Relaxed structures: TiSiC2

A uniaxial stress strained TiSiC2 along [001]. Positive strain is tensile. Indices refer to the conventional cell of the ordered crystal (P-4m2). The atoms and the rest of the lattice relaxed, so that the only stress is the imposed one.

TiSiC2 (P-4m2), -2% uniaxial strain along [001], relaxed in r2SCAN (VASP):
{"group": "P-4m2", "cell": {"a": 3.203, "c": 9.073}, "sites": [["C", "1b", 0.5, 0.5, 0], ["C", "1c", 0.5, 0.5, 0.5], ["C", "2e", 0, 0, 0.2702], ["Si", "2g", 0, 0.5, 0.6173], ["Ti", "2g", 0, 0.5, 0.1326]]}

TiSiC2 (P-4m2), -2% uniaxial strain along [001], relaxed in PBEsol (Quantum ESPRESSO):
{"group": "P-4m2", "cell": {"a": 3.192, "c": 9.045}, "sites": [["C", "1b", 0.5, 0.5, 0], ["C", "1c", 0.5, 0.5, 0.5], ["C", "2e", 0, 0, 0.2688], ["Si", "2g", 0, 0.5, 0.6181], ["Ti", "2g", 0, 0.5, 0.1317]]}

TiSiC2 (P-4m2), -1% uniaxial strain along [001], relaxed in r2SCAN (VASP):
{"group": "P-4m2", "cell": {"a": 3.192, "c": 9.166}, "sites": [["C", "1b", 0.5, 0.5, 0], ["C", "1c", 0.5, 0.5, 0.5], ["C", "2e", 0, 0, 0.2703], ["Si", "2g", 0, 0.5, 0.6172], ["Ti", "2g", 0, 0.5, 0.1327]]}

TiSiC2 (P-4m2), -1% uniaxial strain along [001], relaxed in PBEsol (Quantum ESPRESSO):
{"group": "P-4m2", "cell": {"a": 3.18, "c": 9.137}, "sites": [["C", "1b", 0.5, 0.5, 0], ["C", "1c", 0.5, 0.5, 0.5], ["C", "2e", 0, 0, 0.269], ["Si", "2g", 0, 0.5, 0.6178], ["Ti", "2g", 0, 0.5, 0.1318]]}

TiSiC2 (P-4m2), +1% uniaxial strain along [001], relaxed in r2SCAN (VASP):
{"group": "P-4m2", "cell": {"a": 3.172, "c": 9.351}, "sites": [["C", "1b", 0.5, 0.5, 0], ["C", "1c", 0.5, 0.5, 0.5], ["C", "2e", 0, 0, 0.2705], ["Si", "2g", 0, 0.5, 0.6168], ["Ti", "2g", 0, 0.5, 0.1329]]}

TiSiC2 (P-4m2), +1% uniaxial strain along [001], relaxed in PBEsol (Quantum ESPRESSO):
{"group": "P-4m2", "cell": {"a": 3.159, "c": 9.321}, "sites": [["C", "1b", 0.5, 0.5, 0], ["C", "1c", 0.5, 0.5, 0.5], ["C", "2e", 0, 0, 0.2692], ["Si", "2g", 0, 0.5, 0.6174], ["Ti", "2g", 0, 0.5, 0.1321]]}

TiSiC2 (P-4m2), +2% uniaxial strain along [001], relaxed in r2SCAN (VASP):
{"group": "P-4m2", "cell": {"a": 3.162, "c": 9.444}, "sites": [["C", "1b", 0.5, 0.5, 0], ["C", "1c", 0.5, 0.5, 0.5], ["C", "2e", 0, 0, 0.2706], ["Si", "2g", 0, 0.5, 0.6166], ["Ti", "2g", 0, 0.5, 0.133]]}

TiSiC2 (P-4m2), +2% uniaxial strain along [001], relaxed in PBEsol (Quantum ESPRESSO):
{"group": "P-4m2", "cell": {"a": 3.149, "c": 9.414}, "sites": [["C", "1b", 0.5, 0.5, 0], ["C", "1c", 0.5, 0.5, 0.5], ["C", "2e", 0, 0, 0.2693], ["Si", "2g", 0, 0.5, 0.6172], ["Ti", "2g", 0, 0.5, 0.1322]]}

TiSiC2 (P-4m2), +2% uniaxial strain along [001], other dimensions held, relaxed in r2SCAN (VASP):
{"group": "P-4m2", "cell": {"a": 3.182, "c": 9.444}, "sites": [["C", "1b", 0.5, 0.5, 0], ["C", "1c", 0.5, 0.5, 0.5], ["C", "2e", 0, 0, 0.2705], ["Si", "2g", 0, 0.5, 0.6167], ["Ti", "2g", 0, 0.5, 0.1329]]}

TiSiC2 (P-4m2), +2% uniaxial strain along [001], other dimensions held, relaxed in PBEsol (Quantum ESPRESSO):
{"group": "P-4m2", "cell": {"a": 3.169, "c": 9.414}, "sites": [["C", "1b", 0.5, 0.5, 0], ["C", "1c", 0.5, 0.5, 0.5], ["C", "2e", 0, 0, 0.2691], ["Si", "2g", 0, 0.5, 0.6173], ["Ti", "2g", 0, 0.5, 0.1321]]}
